Relaxed structures: Zr4Ag

In Zr4Ag, every Ag atom was replaced by Cu, Cd or Au. Each began in the structure of Zr4Ag, and the atoms and the lattice relaxed within its symmetry.

Zr4Ag (I4/mmm), relaxed in SG4 (VASP):
{"group": "I4/mmm", "cell": {"a": 3.163, "c": 21.173}, "sites": [["Ag", "2a", 0, 0, 0], ["Zr", "4e", 0, 0, 0.1975], ["Zr", "4e", 0, 0, 0.4062]]}

Zr4Ag (I4/mmm), relaxed in BLYP (SIESTA):
{"group": "I4/mmm", "cell": {"a": 3.243, "c": 21.784}, "sites": [["Ag", "2a", 0, 0, 0], ["Zr", "4e", 0, 0, 0.1976], ["Zr", "4e", 0, 0, 0.4046]]}

Zr4Cu (I4/mmm), relaxed in PBEsol (our DFT code):
{"group": "I4/mmm", "cell": {"a": 3.145, "c": 20.209}, "sites": [["Cu", "2a", 0, 0, 0], ["Zr", "4e", 0, 0, 0.1948], ["Zr", "4e", 0, 0, 0.4146]]}

Zr4Cu (I4/mmm), relaxed in SG4 (VASP):
{"group": "I4/mmm", "cell": {"a": 3.153, "c": 20.24}, "sites": [["Cu", "2a", 0, 0, 0], ["Zr", "4e", 0, 0, 0.1947], ["Zr", "4e", 0, 0, 0.4146]]}

Zr4Cu (I4/mmm), relaxed in r2SCAN+SOC (our DFT code):
{"group": "I4/mmm", "cell": {"a": 3.189, "c": 20.423}, "sites": [["Cu", "2a", 0, 0, 0], ["Zr", "4e", 0, 0, 0.1945], ["Zr", "4e", 0, 0, 0.4149]]}

Zr4Cu (I4/mmm), relaxed in HSE06 (our DFT code):
{"group": "I4/mmm", "cell": {"a": 3.204, "c": 20.381}, "sites": [["Cu", "2a", 0, 0, 0], ["Zr", "4e", 0, 0, 0.1942], ["Zr", "4e", 0, 0, 0.414]]}

Zr4Cd (I4/mmm), relaxed in PBEsol (our DFT code):
{"group": "I4/mmm", "cell": {"a": 3.113, "c": 22.389}, "sites": [["Cd", "2a", 0, 0, 0], ["Zr", "4e", 0, 0, 0.2], ["Zr", "4e", 0, 0, 0.4005]]}

Zr4Cd (I4/mmm), relaxed in SG4 (VASP):
{"group": "I4/mmm", "cell": {"a": 3.125, "c": 22.38}, "sites": [["Cd", "2a", 0, 0, 0], ["Zr", "4e", 0, 0, 0.1999], ["Zr", "4e", 0, 0, 0.4006]]}

Zr4Cd (I4/mmm), relaxed in r2SCAN+SOC (our DFT code):
{"group": "I4/mmm", "cell": {"a": 3.172, "c": 22.501}, "sites": [["Cd", "2a", 0, 0, 0], ["Zr", "4e", 0, 0, 0.1997], ["Zr", "4e", 0, 0, 0.4011]]}

Zr4Cd (I4/mmm), relaxed in HSE06 (our DFT code):
{"group": "I4/mmm", "cell": {"a": 3.2, "c": 22.195}, "sites": [["Cd", "2a", 0, 0, 0], ["Zr", "4e", 0, 0, 0.1989], ["Zr", "4e", 0, 0, 0.4015]]}

Zr4Au (I4/mmm), relaxed in PBEsol (our DFT code):
{"group": "I4/mmm", "cell": {"a": 3.186, "c": 20.721}, "sites": [["Au", "2a", 0, 0, 0], ["Zr", "4e", 0, 0, 0.1975], ["Zr", "4e", 0, 0, 0.408]]}

Zr4Au (I4/mmm), relaxed in SG4 (VASP):
{"group": "I4/mmm", "cell": {"a": 3.19, "c": 20.753}, "sites": [["Au", "2a", 0, 0, 0], ["Zr", "4e", 0, 0, 0.1973], ["Zr", "4e", 0, 0, 0.4084]]}

Zr4Au (I4/mmm), relaxed in r2SCAN+SOC (our DFT code):
{"group": "I4/mmm", "cell": {"a": 3.228, "c": 20.945}, "sites": [["Au", "2a", 0, 0, 0], ["Zr", "4e", 0, 0, 0.1967], ["Zr", "4e", 0, 0, 0.4089]]}

Zr4Au (I4/mmm), relaxed in HSE06 (our DFT code):
{"group": "I4/mmm", "cell": {"a": 3.228, "c": 21.049}, "sites": [["Au", "2a", 0, 0, 0], ["Zr", "4e", 0, 0, 0.1959], ["Zr", "4e", 0, 0, 0.4081]]}

Zr4Au (I4/mmm), relaxed in BLYP (SIESTA):
{"group": "I4/mmm", "cell": {"a": 3.276, "c": 21.21}, "sites": [["Au", "2a", 0, 0, 0], ["Zr", "4e", 0, 0, 0.197], ["Zr", "4e", 0, 0, 0.4072]]}

Zr4Cu (I4/mmm), held on the lattice of Zr4Ag, relaxed in r2SCAN (our DFT code):
{"group": "I4/mmm", "cell": {"a": 3.204, "c": 21.374}, "sites": [["Cu", "2a", 0, 0, 0], ["Zr", "4e", 0, 0, 0.1934], ["Zr", "4e", 0, 0, 0.4152]]}

Zr4Cu (I4/mmm), held on the lattice of Zr4Ag, relaxed in PBEsol (our DFT code):
{"group": "I4/mmm", "cell": {"a": 3.156, "c": 21.155}, "sites": [["Cu", "2a", 0, 0, 0], ["Zr", "4e", 0, 0, 0.1941], ["Zr", "4e", 0, 0, 0.4148]]}

Zr4Cu (I4/mmm), held on the lattice of Zr4Ag, relaxed in SG4 (VASP):
{"group": "I4/mmm", "cell": {"a": 3.163, "c": 21.176}, "sites": [["Cu", "2a", 0, 0, 0], ["Zr", "4e", 0, 0, 0.1941], ["Zr", "4e", 0, 0, 0.4147]]}

Zr4Cu (I4/mmm), held on the lattice of Zr4Ag, relaxed in r2SCAN+SOC (our DFT code):
{"group": "I4/mmm", "cell": {"a": 3.204, "c": 21.362}, "sites": [["Cu", "2a", 0, 0, 0], ["Zr", "4e", 0, 0, 0.1935], ["Zr", "4e", 0, 0, 0.4151]]}

Zr4Cu (I4/mmm), held on the lattice of Zr4Ag, relaxed in HSE06 (our DFT code):
{"group": "I4/mmm", "cell": {"a": 3.206, "c": 21.463}, "sites": [["Cu", "2a", 0, 0, 0], ["Zr", "4e", 0, 0, 0.1933], ["Zr", "4e", 0, 0, 0.4133]]}
